Computed properties of ZrI2Cl (Ama2)

The starting structure is a calculated one from the Open Quantum Materials Database.

r2SCAN+D3(BJ): meta-GGA DFT (VASP), gave the structure
rev-vdW-DF2: plane-wave DFT (VASP), relaxed for itself
optPBE-vdW: plane-wave DFT (VASP), at the r2SCAN+D3(BJ) geometry

Computing times, on virtual CPUs of a shared Intel Xeon server
Method | k-points | One run
r2SCAN+D3(BJ) (VASP) | 6×6×6 | not given
r2SCAN+D3(BJ) (GPAW) | 6×6×6 | 4.5 min on 8 CPUs
rev-vdW-DF2 (VASP) | 6×6×6 | not given
optPBE-vdW (VASP) | 6×6×6 | not given
r2SCAN+rVV10 (VASP) | 6×6×6 | not given
One run is the wall time to compute the 8-atom cell from scratch, at fixed geometry with those k-points, plus any analysis of its bands, orbitals and charges, which differs between methods.

The formation energy's elemental references include the I2 molecule. optPBE-vdW is a nonlocal van der Waals functional whose exchange was fitted to molecular dimers. The density of states is a broadened average over interpolated bands, and can be 20% or more from the value at the Fermi level itself. A review of the runs doubts the band gap and density of states from r2SCAN+D3(BJ) (VASP) and r2SCAN+rVV10 (VASP), as the cell's symmetry or starting geometry may have kept it from a lower structure.

data_ZrI2Cl
_symmetry_space_group_name_H-M 'Ama2'
_symmetry_Int_Tables_number 40
_cell_length_a 6.338
_cell_length_b 7.284
_cell_length_c 12.378
_cell_angle_alpha 90
_cell_angle_beta 90
_cell_angle_gamma 90
loop_
_atom_site_label
_atom_site_fract_x
_atom_site_fract_y
_atom_site_fract_z
Cl1 0.75 0.1269 0.1458
Zr1 0 0 0.0002
I1 0.25 0.325 0.3343
I2 0.25 0.3338 0.0113

Property | r2SCAN+D3(BJ) | rev-vdW-DF2 | optPBE-vdW
Formation energy (eV/atom) | −1.602 | −1.492 | n/a
Volume per atom (Å³) | 35.72 | 34.71 | n/a
Density of states within 0.4 eV of E_F (states/eV per atom) | 0.50 | 0.60 | 0.63

It has no band gap in r2SCAN+D3(BJ), and the states at the Fermi level are mainly Zr d. With 7×8×8 k-points in place of 6×6×6, r2SCAN+D3(BJ) gives a density of states within 0.4 eV of E_F of 0.35 states/eV per atom.